Relaxed structures: NiFeSb

In NiFeSb, one Ni atom in 8 was replaced by Co, Ag or Au. All runs used one cell of 24 atoms, in which the atoms and the lattice relaxed.

Co substituting for Ni in NiFeSb (R3m), 1 in 8, spin-polarized, relaxed in r2SCAN:
{"group": "R3m", "cell": {"a": 8.165, "c": 20.519}, "sites": [["Co", "3a", 0, 0, 0.0034], ["Fe", "3a", 0, 0, 0.3752], ["Fe", "3a", 0, 0, 0.875], ["Fe", "9b", 0.1668, 0.3335, 0.2091], ["Fe", "9b", 0.1698, 0.3396, 0.7068], ["Ni", "3a", 0, 0, 0.5027], ["Ni", "9b", 0.0017, 0.5009, 0.0017], ["Ni", "9b", 0.1668, 0.3337, 0.8341], ["Sb", "3a", 0, 0, 0.1244], ["Sb", "3a", 0, 0, 0.6248], ["Sb", "9b", 0.0002, 0.5001, 0.1236], ["Sb", "9b", 0.0006, 0.5003, 0.6228]]}

Co substituting for Ni in NiFeSb (R3m), 1 in 8, spin-polarized, relaxed in PBEsol:
{"group": "R3m", "cell": {"a": 8.072, "c": 20.298}, "sites": [["Co", "3a", 0, 0, 0.0028], ["Fe", "3a", 0, 0, 0.3751], ["Fe", "3a", 0, 0, 0.8757], ["Fe", "9b", 0.0001, 0.5, 0.8756], ["Fe", "9b", 0.1695, 0.3389, 0.707], ["Ni", "3a", 0, 0, 0.5021], ["Ni", "9b", 0, 0.5, 0.5009], ["Ni", "9b", 0.0008, 0.5004, 0.0016], ["Sb", "3a", 0, 0, 0.1244], ["Sb", "3a", 0, 0, 0.6243], ["Sb", "9b", 0.0001, 0.5, 0.1237], ["Sb", "9b", 0.0008, 0.5004, 0.6231]]}

Ag substituting for Ni in NiFeSb (R3m), 1 in 8, spin-polarized, relaxed in r2SCAN:
{"group": "R3m", "cell": {"a": 8.223, "c": 20.874}, "sites": [["Ag", "3a", 0, 0, 0.9986], ["Fe", "3a", 0, 0, 0.3771], ["Fe", "3a", 0, 0, 0.869], ["Fe", "9b", 0.0173, 0.5087, 0.3782], ["Fe", "9b", 0.167, 0.3339, 0.2091], ["Ni", "3a", 0, 0, 0.5026], ["Ni", "9b", 0.0021, 0.501, 0.5004], ["Ni", "9b", 0.1668, 0.3336, 0.3363], ["Sb", "3a", 0, 0, 0.1272], ["Sb", "3a", 0, 0, 0.6233], ["Sb", "9b", 0.0024, 0.5012, 0.1236], ["Sb", "9b", 0.1763, 0.3526, 0.9533]]}

Ag substituting for Ni in NiFeSb (R3m), 1 in 8, spin-polarized, relaxed in PBEsol:
{"group": "R3m", "cell": {"a": 8.134, "c": 20.601}, "sites": [["Ag", "3a", 0, 0, 0.9997], ["Fe", "3a", 0, 0, 0.3761], ["Fe", "3a", 0, 0, 0.8697], ["Fe", "9b", 0.0183, 0.5091, 0.3783], ["Fe", "9b", 0.1673, 0.3346, 0.2086], ["Ni", "3a", 0, 0, 0.502], ["Ni", "9b", 0.0027, 0.5014, 0.5005], ["Ni", "9b", 0.1672, 0.3344, 0.3357], ["Sb", "3a", 0, 0, 0.1284], ["Sb", "3a", 0, 0, 0.6231], ["Sb", "9b", 0.0025, 0.5012, 0.1236], ["Sb", "9b", 0.1765, 0.3529, 0.9537]]}

Au substituting for Ni in NiFeSb (R3m), 1 in 8, spin-polarized, relaxed in r2SCAN:
{"group": "R3m", "cell": {"a": 8.225, "c": 20.875}, "sites": [["Au", "3a", 0, 0, 0.9999], ["Fe", "3a", 0, 0, 0.3763], ["Fe", "3a", 0, 0, 0.87], ["Fe", "9b", 0.0168, 0.5084, 0.3783], ["Fe", "9b", 0.1679, 0.3359, 0.2089], ["Ni", "3a", 0, 0, 0.501], ["Ni", "9b", 0.002, 0.501, 0.5008], ["Ni", "9b", 0.167, 0.3341, 0.3359], ["Sb", "3a", 0, 0, 0.1289], ["Sb", "3a", 0, 0, 0.6225], ["Sb", "9b", 0.0006, 0.5003, 0.1233], ["Sb", "9b", 0.1769, 0.3537, 0.9533]]}

Au substituting for Ni in NiFeSb (R3m), 1 in 8, spin-polarized, relaxed in PBEsol:
{"group": "R3m", "cell": {"a": 8.139, "c": 20.614}, "sites": [["Au", "3a", 0, 0, 0.9997], ["Fe", "3a", 0, 0, 0.3766], ["Fe", "3a", 0, 0, 0.8698], ["Fe", "9b", 0.017, 0.5085, 0.3781], ["Fe", "9b", 0.1678, 0.3355, 0.2085], ["Ni", "3a", 0, 0, 0.502], ["Ni", "9b", 0.0028, 0.5014, 0.5004], ["Ni", "9b", 0.1672, 0.3344, 0.3359], ["Sb", "3a", 0, 0, 0.1293], ["Sb", "3a", 0, 0, 0.6232], ["Sb", "9b", 0.0022, 0.5011, 0.1236], ["Sb", "9b", 0.1777, 0.3554, 0.9534]]}
